Relaxed structures: TiPdSi2

Films of TiPdSi2 with (100) faces were cut to different thicknesses. Each has the bulk's composition, and bare surfaces. Indices refer to the conventional cell of the ordered crystal (Pmn21). The in-plane lattice was held at the bulk's, and all atoms relaxed.

The (100) surface of TiPdSi2 (Pmn21), 3.9 Å film, relaxed in PBEsol (VASP):
8
Lattice="5.7238 0 0 0 5.0417 0 0 0 14.955" pbc="T T F"
Si 0.678 4.442 6.344
Pd 0.548 1.844 6.389
Si 4.237 3.151 6.499
Ti 3.442 0.647 6.853
Ti 2.281 3.167 8.102
Si 1.487 0.63 8.456
Si 5.046 1.921 8.611
Pd 5.176 4.364 8.566

The (100) surface of TiPdSi2 (Pmn21), 5.9 Å film, relaxed in PBEsol (VASP):
12
Lattice="5.7238 0 0 0 5.0417 0 0 0 16.91" pbc="T T F"
Si 4.135 3.193 6.382
Si 1.025 4.377 6.384
Pd 0.552 1.88 6.566
Ti 3.334 0.661 6.76
Si 1.513 0.622 8.455
Si 4.741 1.891 8.455
Ti 2.382 3.186 8.455
Pd 5.162 4.329 8.455
Ti 3.334 0.661 10.15
Pd 0.552 1.88 10.344
Si 4.135 3.193 10.528
Si 1.025 4.377 10.526

The (100) surface of TiPdSi2 (Pmn21), 7.8 Å film, relaxed in PBEsol (VASP):
16
Lattice="5.7238 0 0 0 5.0417 0 0 0 18.865" pbc="T T F"
Si 4.182 3.199 6.392
Si 0.954 4.37 6.41
Pd 0.542 1.841 6.536
Ti 3.356 0.63 6.716
Si 1.589 0.695 8.45
Si 4.71 1.839 8.439
Ti 2.394 3.23 8.437
Pd 5.158 4.361 8.509
Ti 3.33 0.709 10.428
Pd 0.566 1.84 10.356
Si 4.135 3.216 10.415
Si 1.014 4.36 10.426
Ti 2.367 3.151 12.149
Pd 5.182 4.362 12.329
Si 1.542 0.678 12.473
Si 4.769 1.85 12.455
